Computed properties of NiPtSe4 (P1)

This crystal was derived from CoPtSe4 (P2/m) by rearranging the Co and Pt atoms into a pattern of space group P1, then replacing Co by Ni.

How was it computed?
The geometry is from r2SCAN+rVV10 (500 eV cutoff). Single-point runs followed with the hybrid HSE06.

Computing times, on virtual CPUs of a shared AMD EPYC server
Method | k-points | One run
r2SCAN+rVV10 | 5×5×4 | 3.6 min on 8 CPUs
r2SCAN | 5×5×4 | 2.9 min on 4 CPUs
HSE06 | 5×5×4 | 5.5 min on 16 CPUs
One run is the wall time to compute the 24-atom cell from scratch, at fixed geometry with those k-points, plus any analysis of its bands, orbitals and charges, which differs between methods.

The properties listed below are for a state with no moment on Ni. HSE06 tends to make a metal's bands too wide and its moments too large, so a GGA is often nearer to measurement. The density of states is a broadened average over interpolated bands, and can be 20% or more from the value at the Fermi level itself.

Where are the atoms?
The crystal is triclinic (P1). Its primitive cell in fractional coordinates:
a, b, c = 8.107, 8.098, 8.851 Å; α, β, γ = 69.16°, 110.75°, 77.5°
Ni 0.0002 0.9971 0.0009
Ni 0.2521 0.7516 0.5021
Ni 0.4991 0.5036 0.997
Ni 0.6248 0.8713 0.7509
Pt 0.7498 0.2463 0.502
Pt 0.874 0.6309 0.2459
Pt 0.1262 0.3779 0.7507
Pt 0.3737 0.1214 0.2506
Se 0.7069 0.9644 0.9875
Se 0.9607 0.7191 0.5005
Se 0.2131 0.464 0.0043
Se 0.4583 0.1997 0.5102
Se 0.2874 0.0355 0.9963
Se 0.5432 0.785 0.5082
Se 0.7837 0.5457 0.9919
Se 0.0446 0.2894 0.4973
Se 0.3417 0.8251 0.7508
Se 0.5781 0.5851 0.244
Se 0.8375 0.3245 0.7613
Se 0.0806 0.0726 0.2504
Se 0.4169 0.4297 0.7478
Se 0.6624 0.1741 0.2376
Se 0.9143 0.9098 0.7595
Se 0.1707 0.6763 0.2523

What does the calculation predict?
Property | r2SCAN+rVV10 | HSE06
Formation energy (eV/atom) | −0.378 | n/a
Volume per atom (Å³) | 19.47 | n/a
Density of states within 0.4 eV of E_F (states/eV per atom) | 0.37 | 0.28

It has no band gap in r2SCAN+rVV10, and the states at the Fermi level are mainly Se p and Ni d. It has none in HSE06 either.